Relaxed structures: Sn2SiGeO8

In Sn2SiGeO8, one O atom in 16 (next to 1 Ge, 1 Si and 1 Sn) was replaced by F or P. All runs used one cell of 24 atoms, in which the atoms and the lattice relaxed.

F substituting for O (next to 1 Ge, 1 Si and 1 Sn) in Sn2SiGeO8 (Immm), 1 in 16, relaxed in r2SCAN (VASP) (doubtful: the result may have an error that comes from the set-up or the analysis):
24
Lattice="6.1119 0.0129 0 0 0 6.3691 -0.0141 -6.5683 0" pbc="T T T"
O 1.518 -1.644 0.217
O 4.581 -1.594 0.228
O 3.134 -6.091 1.592
O 6.011 -6.093 1.592
Ge 1.52 -4.926 1.592
Si 4.579 -4.92 1.592
O 3.156 -3.737 1.592
O 6.002 -3.733 1.592
Sn 3.05 -1.631 1.592
Sn 6.104 -1.627 1.592
O 1.518 -1.644 2.968
O 4.581 -1.594 2.957
O 1.51 -4.923 3.438
O 4.586 -4.938 3.43
Sn 3.042 -5.031 4.777
Sn -0.004 -4.734 4.777
O 2.902 -2.901 4.777
O 0.108 -2.714 4.777
Ge 4.395 -1.762 4.777
Si 1.562 -1.695 4.777
O 2.904 -0.52 4.777
F 0.32 -0.355 4.777
O 1.51 -4.923 6.115
O 4.586 -4.938 6.123

F substituting for O (next to 1 Ge, 1 Si and 1 Sn) in Sn2SiGeO8 (Immm), 1 in 16, relaxed in PBEsol (VASP) (doubtful: the result may have an error that comes from the set-up or the analysis):
24
Lattice="6.1247 0.0163 0 0 0 6.3827 -0.0178 -6.5878 0" pbc="T T T"
O 1.521 -1.651 0.216
O 4.592 -1.589 0.222
O 3.138 -6.104 1.596
O 6.018 -6.105 1.596
Ge 1.519 -4.938 1.596
Si 4.586 -4.931 1.596
O 3.164 -3.745 1.596
O 6.01 -3.741 1.596
Sn 3.057 -1.632 1.596
Sn 6.118 -1.627 1.596
O 1.521 -1.651 2.975
O 4.592 -1.589 2.97
O 1.511 -4.937 3.449
O 4.592 -4.948 3.438
Sn 3.047 -5.049 4.787
Sn -0.008 -4.744 4.787
O 2.908 -2.909 4.787
O 0.088 -2.714 4.787
Ge 4.406 -1.778 4.787
Si 1.565 -1.695 4.787
O 2.923 -0.528 4.787
F 0.31 -0.366 4.787
O 1.511 -4.937 6.125
O 4.592 -4.948 6.136

P substituting for O (next to 1 Ge, 1 Si and 1 Sn) in Sn2SiGeO8 (Immm), 1 in 16, spin-polarized, relaxed in r2SCAN (VASP):
24
Lattice="6.4505 -0.2758 0 0 0 6.2269 0.2977 -6.7862 0" pbc="T T T"
O 1.769 -1.898 0.241
O 4.874 -1.956 0.276
O 0.588 -6.587 1.557
O 3.631 -6.445 1.557
Ge 2.022 -5.502 1.557
Si 4.811 -4.957 1.557
O 6.281 -4.119 1.557
O 3.428 -3.998 1.557
Sn 3.313 -1.873 1.557
Sn 0.108 -1.829 1.557
O 4.874 -1.956 2.837
O 1.769 -1.898 2.872
O 4.952 -5.19 3.323
O 1.882 -5.077 3.327
Sn 3.407 -5.206 4.67
Sn 6.616 -5.102 4.67
O 3.262 -3.023 4.67
O 0.436 -2.93 4.67
Si 1.838 -1.955 4.67
Ge 4.603 -1.705 4.67
O 3.115 -0.608 4.67
P 0.116 -0.386 4.67
O 4.952 -5.19 6.017
O 1.882 -5.077 6.014

P substituting for O (next to 1 Ge, 1 Si and 1 Sn) in Sn2SiGeO8 (Immm), 1 in 16, spin-polarized, relaxed in PBEsol (VASP):
24
Lattice="6.4763 -0.2797 0 0 0 6.2358 0.3029 -6.7867 0" pbc="T T T"
O 1.778 -1.894 0.241
O 4.902 -1.957 0.278
O 0.573 -6.583 1.559
O 3.645 -6.445 1.559
Ge 2.027 -5.506 1.559
Si 4.831 -4.969 1.559
O 6.321 -4.138 1.559
O 3.441 -4 1.559
Sn 3.331 -1.875 1.559
Sn 0.113 -1.835 1.559
O 4.902 -1.957 2.84
O 1.778 -1.894 2.876
O 4.974 -5.2 3.329
O 1.885 -5.084 3.336
Sn 3.421 -5.215 4.677
Sn 6.639 -5.09 4.677
O 3.279 -3.029 4.677
O 0.425 -2.904 4.677
Si 1.861 -1.955 4.677
Ge 4.631 -1.708 4.677
O 3.13 -0.616 4.677
P 0.131 -0.379 4.677
O 4.974 -5.2 6.025
O 1.885 -5.084 6.018
